Relaxed structures: Ag2Cu7

In Ag2Cu7, every Ag atom was replaced by Ni, Ru or Pt. Each began in the structure of Ag2Cu7, and the atoms and the lattice relaxed within its symmetry.

Ag2Cu7 (Immm), relaxed in HSE06:
{"group": "Immm", "cell": {"a": 2.773, "b": 3.345, "c": 25.924}, "sites": [["Ag", "4i", 0, 0, 0.213], ["Cu", "2a", 0, 0, 0], ["Cu", "4i", 0, 0, 0.1011], ["Cu", "4i", 0, 0, 0.3491], ["Cu", "4i", 0, 0, 0.4496]]}

Ag2Cu7 (Immm), relaxed in HSEsol:
{"group": "Immm", "cell": {"a": 2.737, "b": 3.295, "c": 25.488}, "sites": [["Ag", "4i", 0, 0, 0.2131], ["Cu", "2a", 0, 0, 0], ["Cu", "4i", 0, 0, 0.1013], ["Cu", "4i", 0, 0, 0.3489], ["Cu", "4i", 0, 0, 0.4495]]}

Ru2Cu7 (Immm), relaxed in r2SCAN:
{"group": "Immm", "cell": {"a": 2.633, "b": 3.592, "c": 23.009}, "sites": [["Cu", "2a", 0, 0, 0], ["Cu", "4i", 0, 0, 0.109], ["Cu", "4i", 0, 0, 0.3391], ["Cu", "4i", 0, 0, 0.4461], ["Ru", "4i", 0, 0, 0.224]]}

Pt2Cu7 (Immm), relaxed in r2SCAN:
{"group": "Immm", "cell": {"a": 2.646, "b": 3.584, "c": 23.649}, "sites": [["Cu", "2a", 0, 0, 0], ["Cu", "4i", 0, 0, 0.105], ["Cu", "4i", 0, 0, 0.3418], ["Cu", "4i", 0, 0, 0.4474], ["Pt", "4i", 0, 0, 0.2152]]}

Pt2Cu7 (Immm), relaxed in HSE06:
{"group": "Immm", "cell": {"a": 2.661, "b": 3.684, "c": 23.585}, "sites": [["Cu", "2a", 0, 0, 0], ["Cu", "4i", 0, 0, 0.1069], ["Cu", "4i", 0, 0, 0.3386], ["Cu", "4i", 0, 0, 0.4464], ["Pt", "4i", 0, 0, 0.2168]]}

Pt2Cu7 (Immm), relaxed in HSEsol:
{"group": "Immm", "cell": {"a": 2.634, "b": 3.618, "c": 23.381}, "sites": [["Cu", "2a", 0, 0, 0], ["Cu", "4i", 0, 0, 0.1064], ["Cu", "4i", 0, 0, 0.3396], ["Cu", "4i", 0, 0, 0.4467], ["Pt", "4i", 0, 0, 0.2164]]}

Ni2Cu7 (Immm), held on the lattice of Ag2Cu7, spin-polarized, relaxed in PBEsol:
{"group": "Immm", "cell": {"a": 2.681, "b": 3.379, "c": 25.019}, "sites": [["Cu", "2a", 0, 0, 0], ["Cu", "4i", 0, 0, 0.1143], ["Cu", "4i", 0, 0, 0.3294], ["Cu", "4i", 0, 0, 0.443], ["Ni", "4i", 0, 0, 0.2252]]}

Ni2Cu7 (Immm), held on the lattice of Ag2Cu7, spin-polarized, relaxed in r2SCAN:
{"group": "Immm", "cell": {"a": 2.713, "b": 3.32, "c": 25.633}, "sites": [["Cu", "2a", 0, 0, 0], ["Cu", "4i", 0, 0, 0.1143], ["Cu", "4i", 0, 0, 0.3294], ["Cu", "4i", 0, 0, 0.4429], ["Ni", "4i", 0, 0, 0.2262]]}
